Relaxed structures: BiSbTe5

A uniaxial stress strained BiSbTe5 along [010]. Positive strain is tensile. Indices refer to the conventional cell of the ordered crystal (Cm). The atoms and the rest of the lattice relaxed, so that the only stress is the imposed one.

BiSbTe5 (Cm), relaxed in r2SCAN+D3(BJ) (our DFT code):
{"group": "Cm", "cell": {"a": 15.312, "b": 4.198, "c": 9.148, "beta": 116.2}, "sites": [["Bi", "2a", 0.3774, 0, 0.6598], ["Sb", "2a", 0.117, 0.5, 0.3379], ["Te", "2a", 0.0047, 0, 0.0034], ["Te", "2a", 0.0966, 0.5, 0.8768], ["Te", "2a", 0.1366, 0, 0.5646], ["Te", "2a", 0.3588, 0.5, 0.4261], ["Te", "2a", 0.4089, 0, 0.1314]]}

BiSbTe5 (Cm), -1% uniaxial strain along [010], relaxed in r2SCAN+D3(BJ) (our DFT code):
{"group": "Cm", "cell": {"a": 15.342, "b": 4.157, "c": 9.217, "beta": 116.61}, "sites": [["Bi", "2a", 0.122, 0.5, 0.341], ["Sb", "2a", 0.3835, 0, 0.6619], ["Te", "2a", 0.092, 0.5, 0.87], ["Te", "2a", 0.1414, 0, 0.5748], ["Te", "2a", 0.3629, 0.5, 0.4348], ["Te", "2a", 0.4026, 0, 0.1211], ["Te", "2a", 0.4956, 0.5, 0.9965]]}

BiSbTe5 (Cm), -1% uniaxial strain along [010], relaxed in rVV10 (our DFT code):
{"group": "Cm", "cell": {"a": 15.072, "b": 4.278, "c": 9.136, "beta": 117.83}, "sites": [["Bi", "2a", 0.3805, 0, 0.6539], ["Sb", "2a", 0.1142, 0.5, 0.3456], ["Te", "2a", 0.0059, 0, 0.004], ["Te", "2a", 0.1125, 0.5, 0.895], ["Te", "2a", 0.1394, 0, 0.5832], ["Te", "2a", 0.3539, 0.5, 0.4077], ["Te", "2a", 0.3936, 0, 0.1105]]}

BiSbTe5 (Cm), -2% uniaxial strain along [010], relaxed in r2SCAN+D3(BJ) (our DFT code):
{"group": "Cm", "cell": {"a": 15.374, "b": 4.115, "c": 9.297, "beta": 116.71}, "sites": [["Bi", "2a", 0.3783, 0, 0.659], ["Sb", "2a", 0.1163, 0.5, 0.3381], ["Te", "2a", 0.0042, 0, 0.0034], ["Te", "2a", 0.0971, 0.5, 0.8786], ["Te", "2a", 0.1369, 0, 0.5645], ["Te", "2a", 0.3588, 0.5, 0.4257], ["Te", "2a", 0.4083, 0, 0.1308]]}

BiSbTe5 (Cm), -2% uniaxial strain along [010], relaxed in rVV10 (our DFT code):
{"group": "Cm", "cell": {"a": 15.101, "b": 4.235, "c": 9.214, "beta": 118.17}, "sites": [["Bi", "2a", 0.1188, 0.5, 0.3463], ["Sb", "2a", 0.3862, 0, 0.6544], ["Te", "2a", 0.1069, 0.5, 0.8901], ["Te", "2a", 0.1463, 0, 0.5925], ["Te", "2a", 0.3603, 0.5, 0.4169], ["Te", "2a", 0.387, 0, 0.1036], ["Te", "2a", 0.4945, 0.5, 0.9961]]}

BiSbTe5 (Cm), -3% uniaxial strain along [010], relaxed in r2SCAN+D3(BJ) (our DFT code):
{"group": "Cm", "cell": {"a": 15.403, "b": 4.073, "c": 9.373, "beta": 116.96}, "sites": [["Bi", "2a", 0.3788, 0, 0.6584], ["Sb", "2a", 0.116, 0.5, 0.3384], ["Te", "2a", 0.004, 0, 0.0033], ["Te", "2a", 0.0974, 0.5, 0.8794], ["Te", "2a", 0.1371, 0, 0.5646], ["Te", "2a", 0.3587, 0.5, 0.4253], ["Te", "2a", 0.408, 0, 0.1306]]}

BiSbTe5 (Cm), -3% uniaxial strain along [010], relaxed in rVV10 (our DFT code):
{"group": "Cm", "cell": {"a": 15.141, "b": 4.192, "c": 9.291, "beta": 118.53}, "sites": [["Bi", "2a", 0.3817, 0, 0.653], ["Sb", "2a", 0.1134, 0.5, 0.346], ["Te", "2a", 0.0052, 0, 0.0038], ["Te", "2a", 0.1134, 0.5, 0.8976], ["Te", "2a", 0.1402, 0, 0.5835], ["Te", "2a", 0.3534, 0.5, 0.4067], ["Te", "2a", 0.3927, 0, 0.1094]]}

BiSbTe5 (Cm), -3% uniaxial strain along [010], relaxed in LDA (CP2K):
{"group": "Cm", "cell": {"a": 14.524, "b": 4.105, "c": 8.919, "beta": 115.88}, "sites": [["Bi", "2a", 0.3778, 0, 0.6626], ["Sb", "2a", 0.1179, 0.5, 0.337], ["Te", "2a", 0.0052, 0, 0.004], ["Te", "2a", 0.112, 0.5, 0.8852], ["Te", "2a", 0.1347, 0, 0.5732], ["Te", "2a", 0.3586, 0.5, 0.4177], ["Te", "2a", 0.3938, 0, 0.1204]]}

BiSbTe5 (Cm), -3% uniaxial strain along [010], other dimensions held, relaxed in r2SCAN+D3(BJ) (our DFT code):
{"group": "Cm", "cell": {"a": 15.313, "b": 4.073, "c": 9.147, "beta": 116.32}, "sites": [["Bi", "2a", 0.3779, 0, 0.6597], ["Sb", "2a", 0.1166, 0.5, 0.3383], ["Te", "2a", 0.0047, 0, 0.0033], ["Te", "2a", 0.0983, 0.5, 0.8757], ["Te", "2a", 0.1375, 0, 0.5696], ["Te", "2a", 0.3575, 0.5, 0.4209], ["Te", "2a", 0.4076, 0, 0.1324]]}

BiSbTe5 (Cm), -3% uniaxial strain along [010], other dimensions held, relaxed in rVV10 (our DFT code):
{"group": "Cm", "cell": {"a": 15.032, "b": 4.192, "c": 9.059, "beta": 117.48}, "sites": [["Bi", "2a", 0.3803, 0, 0.6559], ["Sb", "2a", 0.1144, 0.5, 0.3442], ["Te", "2a", 0.006, 0, 0.004], ["Te", "2a", 0.114, 0.5, 0.8935], ["Te", "2a", 0.1398, 0, 0.5861], ["Te", "2a", 0.3529, 0.5, 0.4048], ["Te", "2a", 0.3925, 0, 0.1117]]}
